Mn2CrCo (Pmm2)

Mn2CrCo was built from Mn2FeCo (Pmm2; itself made from Fe by substitution) by replacing Fe by Cr.

PBE: plane-wave DFT (VASP), gave the structure
PET-OMat-S: machine-learned potential, relaxed for itself

Computing times, on virtual CPUs of a shared server
Method | k-points | One run
PBE (VASP) | 16×10×9 | 88 s on 2 CPUs
SCAN (VASP) | 16×10×9 | 9.4 min on 2 CPUs
PET-OMat-S | n/a | under 1 s on 1 CPU
One run is the wall time to compute the 4-atom cell from scratch, at fixed geometry with those k-points, plus any analysis of its bands, orbitals and charges, which differs between methods.

The density of states is a broadened average over interpolated bands, and can be 20% or more from the value at the Fermi level itself. The properties listed below are for a state with no moment on Co, Cr or Mn. The formation energy's elemental references include antiferromagnetic fcc Mn. The Fermi velocity is from interpolated bands, which at times puts it 10 to 20% too low.

Orthorhombic, Pmm2 (No. 25), with a = 2.475 Å, b = 4.015 Å, c = 4.335 Å
Mn 1b (0, 1/2, 0.668), 1c (1/2, 0, 0.830)
Cr 1a (0, 0, 0.333)
Co 1d (1/2, 1/2, 0.169)

Formation energy (eV/atom): PBE gives 0.051, PET-OMat-S gives 0.030
Volume per atom (Å³): PBE gives 10.77, PET-OMat-S gives 10.76
Bulk modulus (GPa): PET-OMat-S gives 228
Density of states at E_F (states/eV per atom): PBE gives 1.24
Mean Fermi velocity (10⁵ m/s): PBE gives 2.6

It has no band gap in PBE, and the states at the Fermi level are mainly Mn d and Cr d. The force field MEAM disagrees on the volume per atom, giving 11.83 Å³.

At 0 K, PET-OMat-S finds no imaginary vibration in a supercell of 64 atoms. In PBE it is unstable against its elements.